Relaxed structures: Al2AsSb

In Al2AsSb, a fraction x of the As atoms was replaced by P. Every composition used one cell of 16 atoms with 4 of these sites, and the atoms and the lattice relaxed.

Al4AsPSb2 (Pm), relaxed in PBEsol (VASP):
{"group": "Pm", "cell": {"a": 7.183, "b": 4.146, "c": 7.211, "beta": 109.4}, "sites": [["Al", "1a", 0.0055, 0, 0.5174], ["Al", "1a", 0.4997, 0, 0.98], ["Al", "1b", 0.5087, 0.5, 0.5251], ["Al", "1b", 0.9871, 0.5, 0.9809], ["As", "1a", 0.1259, 0, 0.8772], ["P", "1b", 0.6253, 0.5, 0.8764], ["Sb", "1a", 0.6231, 0, 0.3717], ["Sb", "1b", 0.1247, 0.5, 0.3713]]}
